Relaxed structures: AgGaOS

In AgGaOS, every Ga atom was replaced by Al or In. Each began in the structure of AgGaOS, and the atoms and the lattice relaxed within its symmetry.

AgInOS (R3m), unstable to distortion according to a learned potential, relaxed in PBEsol (VASP):
{"group": "R3m", "cell": {"a": 3.515, "c": 17.984}, "sites": [["Ag", "3a", 0, 0, 0.0016], ["In", "3a", 0, 0, 0.4864], ["O", "3a", 0, 0, 0.7663], ["S", "3a", 0, 0, 0.2458]]}
